Relaxed structures: CdZnP2S6

Biaxial strain was applied to CdZnP2S6 in the (001) plane. Positive strain is tensile. Indices refer to the conventional cell of the ordered crystal (C2). The atoms and the rest of the lattice relaxed, so that the only stress is the imposed one.

CdZnP2S6 (C2), -2% biaxial strain in the (001) plane, relaxed in PBE+D3(BJ) (VASP):
{"group": "C2", "cell": {"a": 5.936, "b": 10.284, "c": 6.758, "beta": 106.73}, "sites": [["Cd", "2a", 0, 0.6673, 0], ["P", "4c", 0.0566, 0.0002, 0.1728], ["S", "4c", 0.2315, 0.1693, 0.2608], ["S", "4c", 0.2348, 0.342, 0.7411], ["S", "4c", 0.2438, 0.9886, 0.7427], ["Zn", "2a", 0, 0.3322, 0]]}

CdZnP2S6 (C2), -1% biaxial strain in the (001) plane, relaxed in PBE+D3(BJ) (VASP):
{"group": "C2", "cell": {"a": 5.997, "b": 10.389, "c": 6.741, "beta": 106.94}, "sites": [["Cd", "2a", 0, 0.6674, 0], ["P", "4c", 0.0566, 0.0002, 0.173], ["S", "4c", 0.2298, 0.1683, 0.2601], ["S", "4c", 0.2363, 0.3431, 0.7419], ["S", "4c", 0.2423, 0.9886, 0.7438], ["Zn", "2a", 0, 0.3322, 0]]}

CdZnP2S6 (C2), +1% biaxial strain in the (001) plane, relaxed in PBE+D3(BJ) (VASP):
{"group": "C2", "cell": {"a": 6.118, "b": 10.599, "c": 6.706, "beta": 107.42}, "sites": [["Cd", "2a", 0, 0.6678, 0], ["P", "4c", 0.0565, 0.0001, 0.1736], ["S", "4c", 0.227, 0.1661, 0.259], ["S", "4c", 0.2391, 0.3451, 0.7427], ["S", "4c", 0.2392, 0.9886, 0.7459], ["Zn", "2a", 0, 0.3321, 0]]}

CdZnP2S6 (C2), +2% biaxial strain in the (001) plane, relaxed in PBE+D3(BJ) (VASP):
{"group": "C2", "cell": {"a": 6.179, "b": 10.704, "c": 6.688, "beta": 107.66}, "sites": [["Cd", "2a", 0, 0.668, 0], ["P", "4c", 0.0565, 0.0001, 0.1739], ["S", "4c", 0.2257, 0.1651, 0.2587], ["S", "4c", 0.2378, 0.9887, 0.7469], ["S", "4c", 0.2407, 0.3461, 0.7429], ["Zn", "2a", 0, 0.3319, 0]]}

CdZnP2S6 (C2), +2% biaxial strain in the (001) plane, other dimensions held, relaxed in PBE+D3(BJ) (VASP):
{"group": "C2", "cell": {"a": 6.179, "b": 10.704, "c": 6.734, "beta": 107.5}, "sites": [["Cd", "2a", 0, 0.6678, 0], ["P", "4c", 0.0561, 0.0001, 0.1727], ["S", "4c", 0.2251, 0.1651, 0.2567], ["S", "4c", 0.238, 0.9887, 0.7481], ["S", "4c", 0.2412, 0.3461, 0.7446], ["Zn", "2a", 0, 0.3321, 0]]}
